Relaxed structures: ReCoSi

In ReCoSi, a fraction x of the Re atoms was replaced by Cu. Every composition used one cell of 9 atoms with 3 of these sites, and the atoms and the lattice relaxed.

ReCoSi (P-62m), relaxed in r2SCAN (VASP):
{"group": "P-62m", "cell": {"a": 5.773, "c": 3.747}, "sites": [["Co", "3g", 0, 0.7517, 0.5], ["Re", "3f", 0, 0.4183, 0], ["Si", "1a", 0, 0, 0], ["Si", "2d", "1/3", "2/3", 0.5]]}

CuRe2Co3Si3 (Amm2), relaxed in PBEsol (VASP):
{"group": "Amm2", "cell": {"a": 3.678, "b": 10.199, "c": 5.691}, "sites": [["Co", "2b", 0.5, 0, 0.7545], ["Co", "4e", 0.5, 0.1243, 0.1206], ["Cu", "2a", 0, 0, 0.4157], ["Re", "4d", 0, 0.2099, 0.794], ["Si", "2a", 0, 0, 0.9974], ["Si", "4e", 0.5, 0.1647, 0.5016]]}

CuCoSi (P-62m), relaxed in PBEsol (VASP):
{"group": "P-62m", "cell": {"a": 6.106, "c": 3.142}, "sites": [["Co", "3g", 0, 0.7311, 0.5], ["Cu", "3f", 0, 0.3891, 0], ["Si", "1a", 0, 0, 0], ["Si", "2d", "1/3", "2/3", 0.5]]}
